Relaxed structures: MgGeO3

In MgGeO3, every Mg atom was replaced by Zn or Sn. Each began in the structure of MgGeO3, and the atoms and the lattice relaxed within its symmetry.

ZnGeO3 (P21/m), relaxed in HSE06+D3 (VASP):
{"group": "P2_1/m", "cell": {"a": 5.539, "b": 2.993, "c": 7.485, "beta": 98.37}, "sites": [["Ge", "2e", 0.2821, 0.75, 0.701], ["O", "2e", 0.0724, 0.75, 0.8558], ["O", "2e", 0.2364, 0.25, 0.5734], ["O", "2e", 0.4232, 0.25, 0.1861], ["Zn", "2e", 0.1934, 0.75, 0.1321]]}

ZnGeO3 (P21/m), relaxed in rev-vdW-DF2 (VASP):
{"group": "P2_1/m", "cell": {"a": 5.581, "b": 3.022, "c": 7.409, "beta": 99.07}, "sites": [["Ge", "2e", 0.2776, 0.75, 0.6966], ["O", "2e", 0.0672, 0.75, 0.8541], ["O", "2e", 0.2321, 0.25, 0.5628], ["O", "2e", 0.4255, 0.25, 0.1839], ["Zn", "2e", 0.196, 0.75, 0.1357]]}

ZnGeO3 (P21/m), relaxed in r2SCAN+D3(BJ) (VASP):
{"group": "P2_1/m", "cell": {"a": 5.541, "b": 2.995, "c": 7.299, "beta": 99.64}, "sites": [["Ge", "2e", 0.2745, 0.75, 0.6945], ["O", "2e", 0.0663, 0.75, 0.8525], ["O", "2e", 0.2291, 0.25, 0.5602], ["O", "2e", 0.4276, 0.25, 0.1852], ["Zn", "2e", 0.1967, 0.75, 0.1369]]}

SnGeO3 (P21/m), relaxed in rev-vdW-DF2 (VASP) (doubtful: it relaxed to a cell whose proportions differ from the given one's by over 8%):
{"group": "P2_1/m", "cell": {"a": 6.422, "b": 3.231, "c": 6.614, "beta": 94.94}, "sites": [["Ge", "2e", 0.3883, 0.25, 0.2579], ["O", "2e", 0.1434, 0.25, 0.106], ["O", "2e", 0.3728, 0.75, 0.8549], ["O", "2e", 0.3731, 0.75, 0.3896], ["Sn", "2e", 0.1261, 0.25, 0.7753]]}

SnGeO3 (P21/m), relaxed in r2SCAN+D3(BJ) (VASP) (doubtful: it relaxed to a cell whose proportions differ from the given one's by over 8%):
{"group": "P2_1/m", "cell": {"a": 6.449, "b": 3.164, "c": 6.702, "beta": 94.3}, "sites": [["Ge", "2e", 0.3801, 0.25, 0.2546], ["O", "2e", 0.147, 0.25, 0.0986], ["O", "2e", 0.3676, 0.75, 0.3849], ["O", "2e", 0.3791, 0.75, 0.8504], ["Sn", "2e", 0.1369, 0.25, 0.7803]]}
